Relaxed structures: AgCuHgI4

In AgCuHgI4, one Hg atom in 4 was replaced by Ga, In or Sb. All runs used one cell of 28 atoms, in which the atoms and the lattice relaxed.

Ga substituting for Hg in AgCuHgI4 (P222), 1 in 4, spin-polarized, relaxed in PBE (Quantum ESPRESSO):
{"group": "I222", "cell": {"a": 12.521, "b": 12.847, "c": 13.007}, "sites": [["Ag", "8k", 0.0007, 0.25, 0.2502], ["Cu", "8k", 0.2497, 0.2498, 0.0014], ["Ga", "2a", 0, 0, 0], ["Hg", "2b", 0, 0.5, 0.5], ["Hg", "2c", 0, 0, 0.5], ["Hg", "2d", 0, 0.5, 0], ["I", "8k", 0.1362, 0.1288, 0.8797], ["I", "8k", 0.139, 0.3711, 0.6244], ["I", "8k", 0.1396, 0.3717, 0.1245], ["I", "8k", 0.1398, 0.1301, 0.3771]]}

In substituting for Hg in AgCuHgI4 (P222), 1 in 4, spin-polarized, relaxed in PBE (Quantum ESPRESSO):
{"group": "I222", "cell": {"a": 12.553, "b": 12.982, "c": 12.994}, "sites": [["Ag", "8k", 0.0015, 0.2519, 0.2512], ["Cu", "8k", 0.2479, 0.2477, 0.5002], ["Hg", "2b", 0, 0.5, 0.5], ["Hg", "2c", 0, 0, 0.5], ["Hg", "2d", 0, 0.5, 0], ["I", "8k", 0.138, 0.1284, 0.376], ["I", "8k", 0.1388, 0.3701, 0.6223], ["I", "8k", 0.1392, 0.3708, 0.1232], ["I", "8k", 0.1434, 0.1348, 0.8728], ["In", "2a", 0, 0, 0]]}

Sb substituting for Hg in AgCuHgI4 (P222), 1 in 4, relaxed in PBE (Quantum ESPRESSO):
{"group": "I222", "cell": {"a": 12.716, "b": 12.838, "c": 13.23}, "sites": [["Ag", "8k", 0.003, 0.2518, 0.7473], ["Cu", "8k", 0.2418, 0.4948, 0.2416], ["Hg", "2b", 0, 0.5, 0.5], ["Hg", "2c", 0, 0, 0.5], ["Hg", "2d", 0, 0.5, 0], ["I", "8k", 0.139, 0.3734, 0.8705], ["I", "8k", 0.1391, 0.1246, 0.6283], ["I", "8k", 0.1391, 0.3755, 0.3675], ["I", "8k", 0.1417, 0.1174, 0.1409], ["Sb", "2a", 0, 0, 0]]}
